Relaxed structures: Al3GaSb3As

In Al3GaSb3As, one Ga atom in 4 was replaced by Sn, Hg or Pb. All runs used one cell of 32 atoms, in which the atoms and the lattice relaxed.

Sn substituting for Ga in Al3GaSb3As (R3m), 1 in 4, relaxed in r2SCAN (VASP):
{"group": "R3m", "cell": {"a": 17.164, "c": 10.618}, "sites": [["Al", "9b", 0.0875, 0.175, 0.9093], ["Al", "9b", 0.1619, 0.081, 0.5856], ["Al", "18c", 0.0854, 0.4107, 0.9144], ["As", "3a", 0, 0, 0.5196], ["As", "9b", 0.1669, 0.3338, 0.8306], ["Ga", "9b", 0.0001, 0.5001, 0.2579], ["Sb", "9b", 0.0886, 0.1771, 0.1597], ["Sb", "9b", 0.1673, 0.0837, 0.8356], ["Sb", "18c", 0.0004, 0.2497, 0.4997], ["Sn", "3a", 0, 0, 0.2601]]}

Sn substituting for Ga in Al3GaSb3As (R3m), 1 in 4, relaxed in PBEsol (VASP):
{"group": "R3m", "cell": {"a": 17.128, "c": 10.593}, "sites": [["Al", "9b", 0.0874, 0.1748, 0.6594], ["Al", "9b", 0.162, 0.081, 0.3353], ["Al", "18c", 0.0855, 0.4104, 0.665], ["As", "3a", 0, 0, 0.2667], ["As", "9b", 0.1669, 0.3337, 0.5798], ["Ga", "9b", 0.0002, 0.5001, 0.0077], ["Sb", "9b", 0.0887, 0.1774, 0.9103], ["Sb", "9b", 0.1674, 0.0837, 0.5856], ["Sb", "18c", 0.0004, 0.2498, 0.25], ["Sn", "3a", 0, 0, 0.0088]]}

Hg substituting for Ga in Al3GaSb3As (R3m), 1 in 4, relaxed in r2SCAN (VASP):
{"group": "R3m", "cell": {"a": 17.14, "c": 10.534}, "sites": [["Al", "9b", 0.0878, 0.1757, 0.6624], ["Al", "9b", 0.1595, 0.0798, 0.3343], ["Al", "18c", 0.0859, 0.4124, 0.6627], ["As", "3a", 0, 0, 0.2639], ["As", "9b", 0.1671, 0.3343, 0.5803], ["Ga", "9b", 0, 0.5, 0.0071], ["Hg", "3a", 0, 0, 0.0118], ["Sb", "9b", 0.0865, 0.1731, 0.9126], ["Sb", "9b", 0.167, 0.0835, 0.5864], ["Sb", "18c", 0.0003, 0.2492, 0.2498]]}

Hg substituting for Ga in Al3GaSb3As (R3m), 1 in 4, relaxed in PBEsol (VASP):
{"group": "R3m", "cell": {"a": 17.104, "c": 10.505}, "sites": [["Al", "9b", 0.0879, 0.1758, 0.6625], ["Al", "9b", 0.1595, 0.0797, 0.3344], ["Al", "18c", 0.0859, 0.4124, 0.6628], ["As", "3a", 0, 0, 0.262], ["As", "9b", 0.1672, 0.3343, 0.5796], ["Ga", "9b", 0.0001, 0.5, 0.0069], ["Hg", "3a", 0, 0, 0.0115], ["Sb", "9b", 0.0862, 0.1725, 0.9131], ["Sb", "9b", 0.167, 0.0835, 0.5867], ["Sb", "18c", 0.0004, 0.2493, 0.25]]}

Pb substituting for Ga in Al3GaSb3As (R3m), 1 in 4, relaxed in r2SCAN (VASP):
{"group": "R3m", "cell": {"a": 17.197, "c": 10.619}, "sites": [["Al", "9b", 0.0879, 0.1758, 0.6584], ["Al", "9b", 0.1622, 0.0811, 0.3374], ["Al", "18c", 0.0846, 0.4104, 0.6636], ["As", "3a", 0, 0, 0.2796], ["As", "9b", 0.1672, 0.3343, 0.5795], ["Ga", "9b", 0.0002, 0.5001, 0.0074], ["Pb", "3a", 0, 0, 0.0114], ["Sb", "9b", 0.0908, 0.1816, 0.907], ["Sb", "9b", 0.1676, 0.0838, 0.5871], ["Sb", "18c", 0.0008, 0.2495, 0.2496]]}

Pb substituting for Ga in Al3GaSb3As (R3m), 1 in 4, relaxed in PBEsol (VASP):
{"group": "R3m", "cell": {"a": 17.161, "c": 10.594}, "sites": [["Al", "9b", 0.0878, 0.1757, 0.6584], ["Al", "9b", 0.1622, 0.0811, 0.3371], ["Al", "18c", 0.0847, 0.4101, 0.6643], ["As", "3a", 0, 0, 0.2761], ["As", "9b", 0.1671, 0.3342, 0.5788], ["Ga", "9b", 0.0003, 0.5001, 0.0073], ["Pb", "3a", 0, 0, 0.0094], ["Sb", "9b", 0.091, 0.1821, 0.9075], ["Sb", "9b", 0.1677, 0.0838, 0.5872], ["Sb", "18c", 0.0009, 0.2496, 0.25]]}
